Relaxed structures: Fe3Al2Si3

In Fe3Al2Si3, one Al atom in 8 (15-fold site) was replaced by Nb, Ru or W. All runs used one cell of 32 atoms, in which the atoms and the lattice relaxed.

Nb substituting for Al (15-fold site) in Fe3Al2Si3 (P-1), 1 in 8, spin-polarized, relaxed in r2SCAN:
32
Lattice="-3.3799 -6.219 0.0578 2.4601 -1.9271 6.7895 -5.7781 6.1964 0.0617" pbc="T T T"
Al -2.381 -2.09 0.23
Fe -4.488 1.859 0.421
Fe -3.273 -4.347 0.451
Al -6.975 -2.148 0.467
Si -5.653 -0.094 0.841
Si -1.059 -0.105 0.773
Fe -3.388 -0.284 1.576
Fe -7.996 -0.299 1.688
Al -5.702 3.446 1.921
Nb -4.357 -2.692 2.064
Si -2.144 -4.339 2.434
Si -3.285 1.91 2.358
Fe -1.046 0.977 2.827
Fe -5.695 1.034 2.889
Si -2.225 -1.219 3.19
Si -6.755 -1.186 3.293
Si 0.079 -0.801 3.622
Si -4.471 -0.58 3.734
Fe -1.074 -2.935 4.036
Fe -5.714 -3.016 4.136
Si -3.407 -3.87 4.517
Si -4.567 2.374 4.475
Al -1.065 -5.434 4.961
Al -2.207 0.77 4.99
Fe -3.306 -1.675 5.243
Fe 1.332 -1.649 5.223
Si -1.061 -1.817 6.037
Si -5.612 -1.89 6.14
Fe -2.225 -3.803 6.461
Al -4.3 0.156 6.539
Al 0.282 0.164 6.537
Fe -3.429 2.387 6.472

Nb substituting for Al (15-fold site) in Fe3Al2Si3 (P-1), 1 in 8, spin-polarized, relaxed in PBEsol:
32
Lattice="-3.388 -6.227 0.0648 2.4552 -1.9315 6.7758 -5.749 6.1808 0.0468" pbc="T T T"
Al -2.391 -2.105 0.27
Fe -4.467 1.838 0.417
Fe -3.282 -4.351 0.453
Al -6.963 -2.174 0.48
Si -5.649 -0.117 0.829
Si -1.066 -0.103 0.776
Fe -3.408 -0.276 1.572
Fe -7.976 -0.317 1.674
Al -5.678 3.438 1.914
Nb -4.353 -2.692 2.099
Si -3.26 1.894 2.344
Si -2.151 -4.346 2.426
Fe -1.053 0.967 2.821
Fe -5.655 1.018 2.855
Si -6.72 -1.239 3.249
Si -2.204 -1.227 3.162
Si 0.094 -0.782 3.622
Si -4.448 -0.56 3.737
Fe -1.067 -2.958 4.012
Fe -5.714 -3.074 4.134
Si -3.421 -3.886 4.515
Si -4.56 2.361 4.457
Al -1.068 -5.447 4.942
Al -2.198 0.751 4.974
Fe -3.301 -1.692 5.208
Fe 1.334 -1.654 5.211
Si -1.054 -1.839 6.006
Si -5.597 -1.919 6.113
Fe -2.223 -3.816 6.442
Al -4.286 0.134 6.521
Al 0.292 0.163 6.509
Fe -3.419 2.367 6.453

Nb substituting for Al (15-fold site) in Fe3Al2Si3 (P-1), 1 in 8, spin-polarized, relaxed in r2SCAN+rVV10:
32
Lattice="-3.3743 -6.2082 0.0569 2.4564 -1.9231 6.7778 -5.7668 6.1847 0.061" pbc="T T T"
Al -2.377 -2.088 0.232
Fe -3.268 -4.339 0.449
Fe -4.48 1.856 0.419
Al -6.963 -2.144 0.462
Si -5.644 -0.095 0.839
Si -1.061 -0.105 0.772
Fe -3.38 -0.282 1.572
Fe -7.983 -0.299 1.684
Al -5.69 3.442 1.919
Nb -4.355 -2.685 2.059
Si -2.139 -4.329 2.429
Si -3.278 1.907 2.353
Fe -1.043 0.976 2.821
Fe -5.685 1.033 2.881
Si -2.22 -1.221 3.18
Si -6.741 -1.187 3.284
Si 0.079 -0.795 3.62
Si -4.461 -0.577 3.728
Fe -1.07 -2.931 4.031
Fe -5.703 -3.014 4.131
Si -3.4 -3.866 4.508
Si -4.559 2.369 4.468
Al -1.061 -5.425 4.951
Al -2.203 0.766 4.978
Fe -3.298 -1.674 5.235
Fe 1.331 -1.646 5.215
Si -1.056 -1.813 6.026
Si -5.599 -1.886 6.127
Fe -2.219 -3.797 6.448
Al -4.291 0.156 6.528
Al 0.282 0.166 6.524
Fe -3.422 2.383 6.461

Ru substituting for Al (15-fold site) in Fe3Al2Si3 (P-1), 1 in 8, relaxed in r2SCAN:
32
Lattice="-3.3797 -6.1791 0.0471 2.4814 -1.9145 6.8169 -5.7216 6.1258 0.0145" pbc="T T T"
Fe -3.264 -4.34 0.431
Fe -4.452 1.831 0.402
Al -6.914 -2.154 0.492
Al -2.436 -2.173 0.554
Si -1.099 -0.115 0.748
Si -5.601 -0.106 0.809
Fe -7.954 -0.306 1.63
Fe -3.382 -0.251 1.582
Ru -4.729 -2.659 1.934
Al -5.655 3.388 1.889
Si -3.22 1.907 2.333
Si -2.153 -4.271 2.414
Fe -1.015 1.019 2.802
Fe -5.56 0.973 2.851
Si -6.656 -1.273 3.143
Si -2.145 -1.149 3.194
Si -4.418 -0.835 3.6
Si 0.149 -0.751 3.619
Fe -1.049 -2.925 4.008
Fe -5.648 -3.061 4.193
Si -3.344 -3.79 4.462
Si -4.5 2.312 4.473
Al -0.995 -5.411 4.954
Al -2.126 0.768 5.007
Fe -3.193 -1.655 5.244
Fe 1.341 -1.636 5.23
Si -0.949 -1.837 6.044
Si -5.541 -1.9 6.116
Fe -2.145 -3.764 6.402
Al -4.24 0.148 6.466
Al 0.353 0.186 6.549
Fe -3.377 2.344 6.483

Ru substituting for Al (15-fold site) in Fe3Al2Si3 (P-1), 1 in 8, relaxed in PBEsol:
32
Lattice="-3.3786 -6.1706 0.0431 2.4833 -1.9089 6.809 -5.7173 6.1161 0.0136" pbc="T T T"
Fe -3.267 -4.331 0.429
Fe -4.442 1.83 0.397
Al -2.437 -2.159 0.522
Al -6.912 -2.145 0.458
Si -5.597 -0.108 0.819
Si -1.094 -0.112 0.762
Fe -7.946 -0.307 1.625
Fe -3.381 -0.247 1.576
Ru -4.683 -2.66 1.947
Al -5.631 3.397 1.897
Si -3.201 1.913 2.319
Si -2.146 -4.264 2.406
Fe -5.558 0.982 2.847
Fe -1.012 1.028 2.8
Si -6.655 -1.295 3.127
Si -2.152 -1.185 3.167
Si -4.421 -0.816 3.609
Si 0.143 -0.725 3.635
Fe -1.047 -2.932 4.004
Fe -5.647 -3.066 4.181
Si -3.354 -3.779 4.455
Si -4.505 2.309 4.469
Al -1 -5.411 4.937
Al -2.14 0.749 4.981
Fe -3.189 -1.653 5.243
Fe 1.347 -1.634 5.226
Si -0.945 -1.832 6.027
Si -5.533 -1.893 6.095
Fe -2.144 -3.754 6.396
Al -4.232 0.148 6.475
Al 0.356 0.192 6.545
Fe -3.373 2.345 6.475

Ru substituting for Al (15-fold site) in Fe3Al2Si3 (P-1), 1 in 8, relaxed in r2SCAN+rVV10:
32
Lattice="-3.374 -6.1672 0.0456 2.4777 -1.9095 6.8044 -5.7109 6.1135 0.0147" pbc="T T T"
Fe -3.26 -4.33 0.429
Fe -4.444 1.828 0.401
Al -2.43 -2.167 0.547
Al -6.903 -2.149 0.483
Si -1.098 -0.115 0.748
Si -5.593 -0.107 0.808
Fe -7.94 -0.305 1.625
Fe -3.377 -0.25 1.578
Ru -4.713 -2.654 1.933
Al -5.642 3.386 1.888
Si -3.214 1.906 2.328
Si -2.148 -4.26 2.408
Fe -5.55 0.973 2.843
Fe -1.014 1.019 2.795
Si -6.644 -1.275 3.133
Si -2.142 -1.153 3.184
Si -4.411 -0.828 3.597
Si 0.148 -0.744 3.616
Fe -1.046 -2.922 4.003
Fe -5.636 -3.056 4.185
Si -3.339 -3.785 4.454
Si -4.493 2.306 4.465
Al -0.993 -5.402 4.942
Al -2.124 0.763 4.994
Fe -3.187 -1.652 5.235
Fe 1.34 -1.632 5.221
Si -0.945 -1.832 6.032
Si -5.529 -1.894 6.102
Fe -2.139 -3.756 6.391
Al -4.231 0.149 6.458
Al 0.353 0.188 6.538
Fe -3.369 2.341 6.471

W substituting for Al (15-fold site) in Fe3Al2Si3 (P-1), 1 in 8, spin-polarized, relaxed in r2SCAN:
32
Lattice="-3.3887 -6.221 0.0497 2.4792 -1.9255 6.8148 -5.7309 6.1641 0.0207" pbc="T T T"
Fe -3.286 -4.344 0.443
Al -6.959 -2.154 0.422
Al -2.397 -2.145 0.403
Fe -4.442 1.832 0.412
Si -5.635 -0.109 0.815
Si -1.079 -0.098 0.755
Fe -7.969 -0.307 1.647
Fe -3.4 -0.282 1.592
Al -5.666 3.427 1.891
W -4.647 -2.655 1.952
Si -2.162 -4.304 2.416
Si -3.254 1.871 2.369
Fe -1.029 0.99 2.822
Fe -5.568 1.014 2.859
Si -6.674 -1.264 3.179
Si -2.171 -1.204 3.189
Si 0.135 -0.769 3.621
Si -4.429 -0.721 3.677
Fe -1.053 -2.95 4.017
Fe -5.652 -3.101 4.17
Si -3.36 -3.85 4.481
Si -4.522 2.342 4.49
Al -0.996 -5.451 4.962
Al -2.145 0.728 5.001
Fe 1.346 -1.637 5.23
Fe -3.224 -1.688 5.255
Si -0.982 -1.85 6.048
Si -5.561 -1.903 6.133
Fe -2.169 -3.808 6.431
Al -4.243 0.137 6.513
Al 0.326 0.178 6.493
Fe -3.378 2.359 6.477

W substituting for Al (15-fold site) in Fe3Al2Si3 (P-1), 1 in 8, spin-polarized, relaxed in PBEsol (doubtful):
32
Lattice="-3.3884 -6.2141 0.0528 2.4698 -1.922 6.7875 -5.7131 6.1479 0.0207" pbc="T T T"
Al -2.397 -2.121 0.344
Fe -4.455 1.814 0.394
Fe -3.3 -4.335 0.452
Al -6.922 -2.195 0.5
Si -5.628 -0.132 0.822
Si -1.077 -0.103 0.774
Fe -7.951 -0.316 1.646
Fe -3.418 -0.277 1.591
Al -5.647 3.411 1.892
W -4.515 -2.71 2.015
Si -3.192 1.92 2.282
Si -2.169 -4.294 2.418
Fe -5.588 1.006 2.838
Fe -1.01 1.008 2.805
Si -2.22 -1.304 3.123
Si -6.665 -1.273 3.175
Si 0.098 -0.77 3.624
Si -4.417 -0.614 3.719
Fe -1.044 -2.959 4.008
Fe -5.632 -3.078 4.137
Si -4.494 2.34 4.44
Si -3.379 -3.857 4.493
Al -1.03 -5.44 4.931
Al -2.15 0.732 4.958
Fe -3.241 -1.69 5.214
Fe 1.347 -1.643 5.213
Si -0.998 -1.846 6.014
Si -5.545 -1.934 6.108
Fe -2.168 -3.802 6.42
Al -4.244 0.124 6.501
Al 0.315 0.179 6.476
Fe -3.375 2.347 6.45

W substituting for Al (15-fold site) in Fe3Al2Si3 (P-1), 1 in 8, spin-polarized, relaxed in r2SCAN+rVV10:
32
Lattice="-3.3818 -6.2093 0.0506 2.4724 -1.9221 6.7988 -5.7187 6.1522 0.0216" pbc="T T T"
Fe -3.28 -4.336 0.441
Al -6.942 -2.154 0.428
Al -2.392 -2.139 0.393
Fe -4.435 1.828 0.41
Si -5.625 -0.11 0.815
Si -1.078 -0.098 0.756
Fe -7.952 -0.307 1.644
Fe -3.394 -0.279 1.586
Al -5.653 3.421 1.89
W -4.619 -2.648 1.961
Si -2.159 -4.294 2.41
Si -3.247 1.872 2.361
Fe -5.562 1.013 2.849
Fe -1.028 0.989 2.814
Si -6.66 -1.266 3.171
Si -2.17 -1.211 3.175
Si 0.132 -0.764 3.617
Si -4.421 -0.704 3.676
Fe -1.052 -2.947 4.011
Fe -5.641 -3.097 4.163
Si -3.356 -3.849 4.475
Si -4.515 2.335 4.479
Al -1 -5.443 4.948
Al -2.143 0.725 4.986
Fe -3.22 -1.686 5.241
Fe 1.342 -1.635 5.218
Si -0.981 -1.845 6.032
Si -5.549 -1.901 6.119
Fe -2.166 -3.802 6.42
Al -4.236 0.136 6.501
Al 0.324 0.177 6.485
Fe -3.371 2.353 6.462
